Relaxed structures: Ba3Mn2O8

In Ba3Mn2O8, one Mn atom in 4 was replaced by Cr, Fe or W. All runs used one cell of 26 atoms, in which the atoms and the lattice relaxed.

Ba3Mn2O8 (R-3m), spin-polarized, relaxed in PBEsol (VASP):
{"group": "R-3m", "cell": {"a": 5.659, "c": 21.246}, "sites": [["Ba", "3a", 0, 0, 0], ["Ba", "6c", 0, 0, 0.2067], ["Mn", "6c", 0, 0, 0.407], ["O", "6c", 0, 0, 0.3282], ["O", "18h", 0.0083, 0.5042, 0.232]]}

Cr substituting for Mn in Ba3Mn2O8 (R-3m), 1 in 4, spin-polarized, relaxed in PBEsol (VASP):
26
Lattice="-5.6635 0 0 2.8317 -4.9047 0 -2.8317 -1.6349 14.1648" pbc="T T T"
Ba 0 0 0.002
O 0 -3.27 0.116
Mn -2.832 -1.635 1.563
O -2.832 -3.228 2.151
O -4.212 -0.838 2.151
O -1.452 -0.838 2.151
Ba 0 -3.27 2.699
Ba -2.832 -4.905 4.391
O 0 -4.946 4.931
O -4.212 -2.432 4.931
O -1.452 -2.432 4.931
Mn -2.832 -1.635 5.518
O -2.832 -4.905 6.972
Ba 0 -3.27 7.083
O -2.832 -1.635 7.194
Mn -2.832 -4.905 8.648
O -4.211 -4.109 9.237
O -1.453 -4.109 9.237
O -5.663 -1.592 9.237
Ba -2.832 -1.635 9.775
Ba -5.663 -3.27 11.467
O -4.216 -5.704 12.009
O -1.448 -5.704 12.009
O -2.832 -3.307 12.009
Cr -2.832 -4.905 12.6
O -5.663 -3.27 14.05

Fe substituting for Mn in Ba3Mn2O8 (R-3m), 1 in 4, spin-polarized, relaxed in PBEsol (VASP):
26
Lattice="-5.6523 0 0 2.8262 -4.8951 0 -2.8262 -1.6317 14.1916" pbc="T T T"
Ba 0 0 0
O 0 -3.263 0.114
Mn -2.826 -1.632 1.574
O -2.826 -3.223 2.163
O -4.204 -0.836 2.163
O -1.448 -0.836 2.163
Ba 0 -3.263 2.69
Ba -2.826 -4.895 4.4
O 0 -4.933 4.934
O -4.206 -2.428 4.934
O -1.446 -2.428 4.934
Mn -2.826 -1.632 5.518
O -2.826 -4.895 6.987
Ba 0 -3.263 7.093
O -2.826 -1.632 7.193
Mn -2.826 -4.895 8.663
O -4.204 -4.099 9.253
O -1.448 -4.099 9.253
O -5.652 -1.592 9.253
Ba -2.826 -1.632 9.772
Ba -5.652 -3.263 11.513
O -4.236 -5.709 12.042
O -1.417 -5.709 12.042
O -2.826 -3.267 12.042
Fe -2.826 -4.895 12.609
O -5.652 -3.263 14.092

W substituting for Mn in Ba3Mn2O8 (R-3m), 1 in 4, spin-polarized, relaxed in PBEsol (VASP):
26
Lattice="-5.7447 0 0 2.8724 -4.9751 0 -2.8724 -1.6584 14.1707" pbc="T T T"
Ba -2.872 -4.975 0.196
O 0 -3.317 0.215
Mn -2.872 -1.658 1.538
O -2.872 -3.278 2.143
O -4.275 -0.848 2.143
O -1.469 -0.848 2.143
Ba 0 -3.317 2.825
Ba -2.872 -4.975 4.404
O 0 -5.019 4.937
O -4.27 -2.466 4.937
O -1.474 -2.466 4.937
Mn -2.872 -1.658 5.487
O -2.872 -4.975 6.97
Ba -5.745 -3.317 7.092
O -2.872 -1.658 7.169
Mn -2.872 -4.975 8.656
O -4.281 -4.162 9.273
O -1.464 -4.162 9.273
O -5.745 -1.627 9.273
Ba -2.872 -1.658 9.627
Ba -5.745 -3.317 11.303
O -4.332 -5.818 12.004
O -1.413 -5.818 12.004
O -2.872 -3.29 12.004
W -2.872 -4.975 12.608
O -5.745 -3.317 13.972
